CoPd2NiAl4 (I4mm)

CoPd2NiAl4 was modelled from CoPt2NiAl4 (I4mm; itself made from NiAl by substitution) by replacing Pt by Pd.

Method
The geometry is from PBEsol (VASP, 450 eV cutoff) under symmetry constraints. Single-point runs followed with r2SCAN+rVV10 (VASP). Values from the machine-learned potential SevenNet-l3i5 follow a separate relaxation.

Computing times, on virtual CPUs of a shared Intel Xeon server
Method | k-points | One run
PBEsol (VASP) | 9×9×9 | 4.4 min on 1 CPU
r2SCAN+rVV10 (VASP) | 9×9×9 | 10 min on 2 CPUs
SevenNet-l3i5 | n/a | under 1 s on 1 CPU
One run is the wall time to compute the 8-atom cell from scratch, at fixed geometry with those k-points, plus any analysis of its bands, orbitals and charges, which differs between methods.

Bulk CoPd2NiAl4 was computed with parallel spins. At its relaxed geometry under PBEsol, the lower of two antiparallel starts ends within 15 meV per magnetic atom, so the true order is left open.

Structure
The crystal is tetragonal (I4mm). Its primitive cell in JSON:
{"lattice_angstrom": [[-4.1387, 0.0, 0.0], [0.0, -4.1387, 0.0], [-2.0694, 2.0694, 6.0236]], "species": ["Al", "Al", "Al", "Al", "Co", "Ni", "Pd", "Pd"], "fractional": [[0.6258, 0.8742, 0.7485], [0.1258, 0.3742, 0.7485], [0.3737, 0.1263, 0.2526], [0.8737, 0.6263, 0.2526], [0.7476, 0.2524, 0.5049], [0.507, 0.493, 0.986], [0.9951, 0.0049, 0.0097], [0.2513, 0.7487, 0.4973]]}

Properties
Property | Method and value
Formation energy (eV/atom) | PBEsol gives −0.715, SevenNet-l3i5 gives −0.719
Spin moment per atom (μB) | PBEsol gives 0.06, r2SCAN+rVV10 gives 0.19
Volume per atom (Å³) | PBEsol gives 12.90, SevenNet-l3i5 gives 13.27
Bulk modulus (GPa) | SevenNet-l3i5 gives 150

It has no band gap in PBEsol, and the states at the Fermi level are mainly Co d and Pd d.

Stability
At 0 K, SevenNet-l3i5 finds no imaginary vibration in a supercell of 64 atoms.